Relaxed structures: LaYO3

Hydrostatic pressure was applied to LaYO3. The atoms and the lattice relaxed at each pressure.

LaYO3 (P3m1), at 2.5 GPa, relaxed in PBEsol (VASP):
{"group": "P3m1", "cell": {"a": 3.765, "c": 5.845}, "sites": [["La", "1c", "2/3", "1/3", 0.2311], ["O", "1a", 0, 0, 0.366], ["O", "1b", "1/3", "2/3", 0.9968], ["O", "1c", "2/3", "1/3", 0.6648], ["Y", "1a", 0, 0, 0.7414]]}

LaYO3 (P3m1), at 5 GPa, relaxed in PBEsol (VASP):
{"group": "P3m1", "cell": {"a": 3.753, "c": 5.781}, "sites": [["La", "1c", "2/3", "1/3", 0.2305], ["O", "1a", 0, 0, 0.3653], ["O", "1b", "1/3", "2/3", 0.9958], ["O", "1c", "2/3", "1/3", 0.6654], ["Y", "1a", 0, 0, 0.7431]]}

LaYO3 (P3m1), at 7.5 GPa, relaxed in PBEsol (VASP):
{"group": "P3m1", "cell": {"a": 3.742, "c": 5.722}, "sites": [["La", "1c", "2/3", "1/3", 0.2298], ["O", "1a", 0, 0, 0.3646], ["O", "1b", "1/3", "2/3", 0.9949], ["O", "1c", "2/3", "1/3", 0.6661], ["Y", "1a", 0, 0, 0.7446]]}

LaYO3 (P3m1), at 10 GPa, relaxed in PBEsol (VASP):
{"group": "P3m1", "cell": {"a": 3.732, "c": 5.665}, "sites": [["La", "1c", "2/3", "1/3", 0.229], ["O", "1a", 0, 0, 0.3639], ["O", "1b", "1/3", "2/3", 0.9942], ["O", "1c", "2/3", "1/3", 0.6669], ["Y", "1a", 0, 0, 0.746]]}
